In5AsSb4 (R3m)

The starting structure is that of InSb (F-43m), with 1/5 of the Sb replaced by As in one ordered arrangement.

Method
The geometry is from PBE (VASP, 450 eV cutoff) under symmetry constraints. Values from the machine-learned potential MACE-MPA-0 follow a separate relaxation.

Computing times, on virtual CPUs of a shared server
Method | k-points | One run
PBE (VASP) | 8×8×8 | 3 min on 8 CPUs
rSCAN (VASP) | 8×8×8 | 32 min on 12 CPUs
MACE-MPA-0 | n/a | under 1 s on 1 CPU
One run is the wall time to compute the 10-atom cell from scratch, at fixed geometry with those k-points, plus any analysis of its bands, orbitals and charges, which differs between methods.

The density of states is a broadened average over interpolated bands, and can be 20% or more from the value at the Fermi level itself.

Properties
Formation energy (eV/atom): PBE gives −0.134, MACE-MPA-0 gives −0.131
Bulk modulus (GPa): MACE-MPA-0 gives 42
Density of states within 0.4 eV of E_F (states/eV per atom): PBE gives 0.06

Stability
At 0 K, MACE-MPA-0 finds no imaginary vibration in a supercell of 40 atoms.

Structure
data_In5AsSb4
_symmetry_space_group_name_H-M 'R3m'
_symmetry_Int_Tables_number 160
_cell_length_a 4.632
_cell_length_b 4.632
_cell_length_c 56.7
_cell_angle_alpha 90
_cell_angle_beta 90
_cell_angle_gamma 120
loop_
_atom_site_label
_atom_site_fract_x
_atom_site_fract_y
_atom_site_fract_z
As1 0 0 0.7498
In1 0 0 0.0014
In2 0 0 0.5999
In3 0 0 0.1985
In4 0 0 0.7972
In5 0 0 0.403
Sb1 0 0 0.9508
Sb2 0 0 0.5494
Sb3 0 0 0.148
Sb4 0 0 0.3521